Crystal record: Hf3TiS3Se5 (P3m1)

Hf3TiS3Se5 was built from Hf3ZrS3Se5 (P3m1; itself made from HfSe2 by substitution) by replacing Zr by Ti.

Method
PBE+D3(BJ): plane-wave DFT (GPAW), gave the structure
LAK: meta-GGA DFT (VASP), at the PBE+D3(BJ) geometry

Computing times, on virtual CPUs of a shared server
Method | k-points | One run
PBE+D3(BJ) (GPAW) | 10×10×1 | 2.3 min on 4 CPUs
LAK (VASP) | 10×10×1 | not given
One run is the wall time to compute the 12-atom cell from scratch, at fixed geometry with those k-points, plus any analysis of its bands, orbitals and charges, which differs between methods.

The density of states is a broadened average over interpolated bands, and can be 20% or more from the value at the Fermi level itself. The formation energy's elemental references include the S8 molecule.

Structure
The crystal is trigonal (P3m1). Its primitive cell in POSCAR format:
Hf3TiS3Se5
1.0
-1.812 -3.1385 0
3.6241 0 0
0 0 23.6236
S Se Ti Hf
3 5 1 3
Direct
0.3333 0.6667 0.3152
0.6667 0.3333 0.4354
0.3333 0.6667 0.0635
0.3333 0.6667 0.8129
0.6667 0.3333 0.9333
0.3333 0.6667 0.5656
0.6667 0.3333 0.686
0.6667 0.3333 0.185
0 0 0.7494
0 0 0.0032
0 0 0.4957
0 0 0.2549

Properties
Band gap (eV): PBE+D3(BJ) gives 0.00, LAK gives 0.24
Formation energy (eV/atom): PBE+D3(BJ) gives −1.410
Volume per atom (Å³): PBE+D3(BJ) gives 22.39
Density of states within 0.4 eV of E_F (states/eV per atom): PBE+D3(BJ) gives 0.14

It has no band gap in PBE+D3(BJ), and the states at the Fermi level are mainly Ti d and Se p.